Monoclinic K2Ge2Br3I3 from first principles

K2Ge2Br3I3 was built from Cs2Ge2Br3I3 (Cm; itself made from CsGeBr3 by substitution) by replacing Cs by K.

Method
The geometry is from PBEsol (GPAW, 550 eV cutoff) under symmetry constraints. Single-point runs followed with the hybrid HSE06@PBE (GPAW). Values from the machine-learned potential PET-OMat-S follow a separate relaxation.

Computing times, on virtual CPUs of a shared server
Method | k-points | One run
PBEsol (GPAW) | 5×5×3 | 4.8 min on 2 CPUs
LAK (VASP) | 5×5×3 | not given
HSE06@PBE (GPAW) | 3×3×1 | 1.7 min on 2 CPUs
PET-OMat-S | n/a | under 1 s on 1 CPU
One run is the wall time to compute the 10-atom cell from scratch, at fixed geometry with those k-points, plus any analysis of its bands, orbitals and charges, which differs between methods.

A machine-learned potential finds that this structure, once disturbed, distorts and gains at least 20 meV per atom. Spin-orbit coupling is left out of the properties listed below, though the crystal holds I. The formation energy's elemental references include the Br2 molecule and the I2 molecule.

Properties
Property | Method and value
Band gap (eV) | PBEsol gives 0.58, HSE06@PBE gives 0.92
Formation energy (eV/atom) | PBEsol gives −1.061, PET-OMat-S gives −1.029
Volume per atom (Å³) | PBEsol gives 37.49, PET-OMat-S gives 45.58
Harmonic-mean hole mass (m_e) | PBEsol gives 0.07

In PBEsol the gap is direct; the valence edge is mainly I p and Ge s; the conduction edge is mainly Ge p.

Stability
At 0 K, PET-OMat-S finds a vibration that is very soft or unstable.

Structure
data_K2Ge2Br3I3
_symmetry_space_group_name_H-M 'Cm'
_symmetry_Int_Tables_number 8
_cell_length_a 8.126
_cell_length_b 8.065
_cell_length_c 11.466
_cell_angle_alpha 90
_cell_angle_beta 93.76
_cell_angle_gamma 90
loop_
_atom_site_label
_atom_site_fract_x
_atom_site_fract_y
_atom_site_fract_z
Ge1 0.5129 0 0.7638
Ge2 0.4736 0 0.2375
Br1 0.5389 0 0.9859
Br2 0.2598 0.2322 0.2169
I1 0.2663 0.2502 0.745
I2 0.5085 0 0.4811
K1 0.9615 0 0.0452
K2 0.9884 0 0.5447